Relaxed structures: TeO2

In TeO2, one Te atom in 8 was replaced by V or Bi. All runs used one cell of 24 atoms, in which the atoms and the lattice relaxed.

TeO2 (P41212), relaxed in r2SCAN:
{"group": "P4_12_12", "cell": {"a": 4.845, "c": 7.702}, "sites": [["O", "8b", 0.1389, 0.2619, 0.1841], ["Te", "4a", 0.0299, 0.0299, 0]]}

V substituting for Te in TeO2 (P41212), 1 in 8, spin-polarized, relaxed in r2SCAN:
{"group": "C2", "cell": {"a": 16.309, "b": 6.942, "c": 6.748, "beta": 110.89}, "sites": [["O", "4c", 0.0277, 0.5591, 0.2243], ["O", "4c", 0.0316, 0.0169, 0.774], ["O", "4c", 0.095, 0.6902, 0.6376], ["O", "4c", 0.0955, 0.2264, 0.1387], ["O", "4c", 0.1554, 0.8108, 0.2426], ["O", "4c", 0.159, 0.2886, 0.7269], ["O", "4c", 0.2153, 0.9205, 0.9158], ["O", "4c", 0.2171, 0.4521, 0.4153], ["Te", "2b", 0, 0.5245, 0.5], ["Te", "4c", 0.1239, 0.9868, 0.6667], ["Te", "4c", 0.1281, 0.5185, 0.1526], ["Te", "4c", 0.2488, 0.4678, 0.7439], ["V", "2a", 0, 0.1003, 0]]}

V substituting for Te in TeO2 (P41212), 1 in 8, spin-polarized, relaxed in PBEsol:
{"group": "C2", "cell": {"a": 15.858, "b": 6.891, "c": 6.742, "beta": 112.19}, "sites": [["O", "4c", 0.0234, 0.5462, 0.2169], ["O", "4c", 0.0283, 0.0127, 0.7658], ["O", "4c", 0.0985, 0.2186, 0.1325], ["O", "4c", 0.0993, 0.6854, 0.6369], ["O", "4c", 0.1461, 0.8186, 0.2244], ["O", "4c", 0.1566, 0.294, 0.71], ["O", "4c", 0.2201, 0.9286, 0.9196], ["O", "4c", 0.224, 0.4606, 0.4117], ["Te", "2b", 0, 0.5123, 0.5], ["Te", "4c", 0.1245, 0.9888, 0.6569], ["Te", "4c", 0.1269, 0.5187, 0.1391], ["Te", "4c", 0.2481, 0.9801, 0.2553], ["V", "2a", 0, 0.0832, 0]]}

Bi substituting for Te in TeO2 (P41212), 1 in 8, spin-polarized, relaxed in r2SCAN:
{"group": "C2", "cell": {"a": 16.538, "b": 6.921, "c": 6.997, "beta": 113.36}, "sites": [["Bi", "2a", 0, 0.0106, 0], ["O", "4c", 0.0304, 0.4443, 0.8273], ["O", "4c", 0.0357, 0.9411, 0.3443], ["O", "4c", 0.0936, 0.3, 0.5367], ["O", "4c", 0.1016, 0.7947, 0.03], ["O", "4c", 0.1525, 0.1894, 0.1177], ["O", "4c", 0.1578, 0.7027, 0.6077], ["O", "4c", 0.2213, 0.5298, 0.0041], ["O", "4c", 0.2224, 0.0573, 0.5337], ["Te", "2b", 0, 0.4698, 0.5], ["Te", "4c", 0.1235, 0.5234, 0.0788], ["Te", "4c", 0.1244, 0.9977, 0.6013], ["Te", "4c", 0.2481, 0.0292, 0.2612]]}

Bi substituting for Te in TeO2 (P41212), 1 in 8, spin-polarized, relaxed in PBEsol:
{"group": "C2", "cell": {"a": 16.175, "b": 6.926, "c": 7.006, "beta": 114.59}, "sites": [["Bi", "2a", 0, 0.019, 0], ["O", "4c", 0.0256, 0.4593, 0.8285], ["O", "4c", 0.0273, 0.9467, 0.3409], ["O", "4c", 0.0971, 0.2999, 0.552], ["O", "4c", 0.11, 0.8015, 0.0545], ["O", "4c", 0.1512, 0.191, 0.117], ["O", "4c", 0.1517, 0.6963, 0.6067], ["O", "4c", 0.2235, 0.0443, 0.5332], ["O", "4c", 0.2252, 0.5263, 0.0129], ["Te", "2b", 0, 0.4775, 0.5], ["Te", "4c", 0.123, 0.9937, 0.6063], ["Te", "4c", 0.1252, 0.5228, 0.0921], ["Te", "4c", 0.2485, 0.0199, 0.257]]}
